Relaxed structures: InAlN2

Films of InAlN2 with (11-20) faces were cut to different thicknesses. Each has the bulk's composition, and bare surfaces. Indices refer to the conventional cell of the ordered crystal (P3m1). The in-plane lattice was held at the bulk's, and all atoms relaxed.

The (11-20) surface of InAlN2 (P3m1), 4.9 Å film, relaxed in LDA (VASP):
12
Lattice="5.412 0 0 0 5.6863 0 0 0 16.283" pbc="T T F"
N 3.559 4.804 6.374
In 2.628 2.98 6.515
N 0.589 2.86 6.635
Al 5.288 4.52 6.769
In 2.727 0.007 8.142
Al 0.017 1.862 8.142
N 3.542 1.928 8.142
N 0.543 5.677 8.142
Al 5.288 4.52 9.514
N 0.589 2.86 9.648
In 2.628 2.98 9.768
N 3.559 4.804 9.909

The (11-20) surface of InAlN2 (P3m1), 6.6 Å film, relaxed in LDA (VASP):
16
Lattice="5.412 0 0 0 5.6863 0 0 0 17.9245" pbc="T T F"
N 3.572 4.793 6.337
In 2.641 2.979 6.53
N 0.614 2.891 6.719
Al 5.27 4.524 6.855
In 2.688 0.001 8.033
N 3.528 1.915 8.122
Al 5.406 1.855 8.117
N 0.527 5.683 8.156
N 0.527 2.84 9.768
Al 5.406 4.698 9.807
N 3.528 4.758 9.803
In 2.688 2.844 9.891
Al 5.27 1.681 11.07
N 0.614 0.048 11.205
In 2.641 0.136 11.395
N 3.572 1.95 11.588

The (11-20) surface of InAlN2 (P3m1), 8.2 Å film, relaxed in LDA (VASP):
20
Lattice="5.412 0 0 0 5.6863 0 0 0 19.566" pbc="T T F"
N 3.586 4.8 6.321
In 2.646 2.988 6.486
N 0.627 2.896 6.747
Al 5.274 4.524 6.873
In 2.691 5.682 8.025
N 3.53 1.908 8.069
N 0.528 0.001 8.196
Al 5.404 1.867 8.162
N 0.495 2.818 9.783
In 2.666 2.826 9.783
Al 5.381 4.709 9.783
N 3.5 4.762 9.783
N 0.528 0.001 11.37
Al 5.404 1.867 11.404
N 3.53 1.908 11.497
In 2.691 5.682 11.541
Al 5.274 4.524 12.693
N 0.627 2.896 12.819
In 2.646 2.988 13.08
N 3.586 4.8 13.245

The (11-20) surface of InAlN2 (P3m1), 9.8 Å film, relaxed in LDA (VASP):
24
Lattice="5.412 0 0 0 5.6863 0 0 0 21.2075" pbc="T T F"
N 3.602 4.801 6.302
In 2.659 2.991 6.481
N 0.644 2.906 6.786
Al 5.277 4.529 6.896
In 2.684 0.003 7.99
N 3.537 1.907 8.059
N 0.529 0.005 8.216
Al 5.408 1.866 8.183
N 3.497 4.749 9.731
N 0.497 2.827 9.823
In 2.665 2.821 9.772
Al 5.37 4.714 9.824
Al 5.37 1.87 11.384
N 0.497 5.67 11.384
In 2.665 5.664 11.436
N 3.497 1.906 11.476
N 0.529 2.848 12.991
Al 5.408 4.709 13.024
N 3.537 4.75 13.148
In 2.684 2.846 13.218
Al 5.277 1.686 14.312
N 0.644 0.063 14.421
In 2.659 0.148 14.726
N 3.602 1.958 14.905
